Computed properties of Au3Al2GaTe6 (Cm)

Au3Al2GaTe6 was derived from AuGaTe2 (R3m; itself made from ZnSe by substitution) by replacing 66.7% of the Ga by Al in an ordered pattern.

PBEsol: plane-wave DFT (GPAW), gave the structure
PET-MAD-S 1.6: machine-learned potential, relaxed for itself

Computing times, on virtual CPUs of a shared server
Method | k-points | One run
PBEsol (GPAW) | 5×5×5 | 2.1 min on 8 CPUs
PET-MAD-S 1.6 | n/a | under 1 s on 1 CPU
One run is the wall time to compute the 12-atom cell from scratch, at fixed geometry with those k-points, plus any analysis of its bands, orbitals and charges, which differs between methods.

The density of states is a broadened average over interpolated bands, and can be 20% or more from the value at the Fermi level itself.

data_Au3Al2GaTe6
_symmetry_space_group_name_H-M 'Cm'
_symmetry_Int_Tables_number 8
_cell_length_a 7.714
_cell_length_b 13.378
_cell_length_c 7.479
_cell_angle_alpha 90
_cell_angle_beta 110.12
_cell_angle_gamma 90
loop_
_atom_site_label
_atom_site_fract_x
_atom_site_fract_y
_atom_site_fract_z
Al1 0.3384 0.1662 0.5169
Ga1 0.84 0 0.5234
Te1 0.4627 0.1663 0.8845
Te2 0.9643 0 0.8942
Te3 0.4596 0.3304 0.374
Te4 0.4512 0 0.3718
Au1 0.325 0.3327 0.9709
Au2 0.323 0 0.9679

At 0 K, PET-MAD-S 1.6 finds no imaginary vibration at the zone centre.

Method | Formation energy (eV/atom) | Volume per atom (Å³) | Bulk modulus (GPa) | Density of states within 0.4 eV of E_F (states/eV per atom)
PBEsol | −0.160 | 30.19 | n/a | 0.27
PET-MAD-S 1.6 | −0.258 | 30.73 | 49 | n/a

It has no band gap in PBEsol, and the states at the Fermi level are mainly Te p and Au d.